Relaxed structures: AuSe

One point defect at a time was put into AuSe: Se vacancy; Se-on-Au antisite (4-fold site); Se-on-Au antisite (2-fold site). The perfect cell has 36 atoms. Its lattice was held, and the atoms relaxed.

AuSe (C2/m), relaxed in PBE+D3(BJ):
{"group": "C2/m", "cell": {"a": 7.824, "b": 3.744, "c": 6.466, "beta": 108.8}, "sites": [["Au", "2a", 0, 0, 0], ["Au", "2d", 0, 0.5, 0.5], ["Se", "4i", 0.1711, 0, 0.7406]]}

A neutral Se vacancy in AuSe (C2/m), 36-atom cell, relaxed in PBE+D3(BJ):
35
Lattice="2.1709 5.6154 6.0079 2.1709 -5.6154 6.0079 9.5461 0 -6.6696" pbc="T T T"
Se 7.816 0 -4.962
Au 8.715 -1.874 -3.546
Au 8.715 1.874 -3.546
Au 4.874 0 -3.251
Se 9.492 0 -2.08
Se 5.814 -1.74 -1.692
Se 5.814 1.74 -1.692
Au 3.93 -1.834 -0.138
Au 3.93 1.834 -0.138
Au 0.046 0 -0.017
Au 6.325 0 0.401
Se 10.001 -1.866 1.002
Se 10.001 1.866 1.002
Se 6.12 -3.84 1.217
Se 6.12 3.84 1.217
Se 2.103 -1.871 1.486
Se 2.103 1.871 1.486
Au 6.952 -1.84 2.424
Au 10.929 0 2.421
Au 6.952 1.84 2.424
Au 3.052 0 2.882
Se 7.754 0 3.829
Se 11.848 -1.864 3.85
Se 11.848 1.864 3.85
Se 4.024 -1.872 4.254
Se 4.024 1.872 4.254
Au 10.063 -1.773 5.528
Au 10.063 1.773 5.528
Au 6.064 0 5.643
Au 2.228 -1.844 5.956
Au 2.228 1.844 5.956
Se 4.343 0 7.413
Au 5.248 -1.865 8.858
Au 5.248 1.865 8.858
Se 6.168 0 10.281

A neutral Se-on-Au antisite (4-fold site) in AuSe (C2/m), 36-atom cell, relaxed in PBE+D3(BJ):
{"group": "C2/m", "cell": {"a": 12.776, "b": 11.231, "c": 11.645, "beta": 105.07}, "sites": [["Au", "2c", 0, 0, 0.5], ["Au", "4g", 0, 0.3308, 0], ["Au", "4h", 0, 0.3337, 0.5], ["Au", "4i", 0.1585, 0.5, 0.3325], ["Au", "4i", 0.173, 0.5, 0.8352], ["Au", "8j", 0.1559, 0.166, 0.3301], ["Au", "8j", 0.1755, 0.1712, 0.8322], ["Se", "2a", 0, 0, 0], ["Se", "4i", 0.0163, 0, 0.2944], ["Se", "4i", 0.1358, 0.5, 0.0329], ["Se", "4i", 0.207, 0.5, 0.6366], ["Se", "8j", 0.0205, 0.3336, 0.2963], ["Se", "8j", 0.144, 0.1707, 0.0319], ["Se", "8j", 0.2054, 0.1677, 0.6314]]}

A neutral Se-on-Au antisite (2-fold site) in AuSe (C2/m), 36-atom cell, relaxed in PBE+D3(BJ):
{"group": "C2/m", "cell": {"a": 12.776, "b": 11.231, "c": 11.645, "beta": 105.07}, "sites": [["Au", "2c", 0, 0, 0.5], ["Au", "4g", 0, 0.3356, 0], ["Au", "4h", 0, 0.3334, 0.5], ["Au", "4i", 0.1647, 0.5, 0.335], ["Au", "4i", 0.1723, 0.5, 0.8364], ["Au", "8j", 0.163, 0.1678, 0.3285], ["Au", "8j", 0.1722, 0.1669, 0.8329], ["Se", "2a", 0, 0, 0], ["Se", "4i", 0.0357, 0, 0.7896], ["Se", "4i", 0.1371, 0.5, 0.5359], ["Se", "4i", 0.1907, 0.5, 0.1334], ["Se", "8j", 0.0355, 0.3333, 0.8015], ["Se", "8j", 0.1374, 0.1672, 0.5309], ["Se", "8j", 0.1892, 0.1655, 0.1257]]}
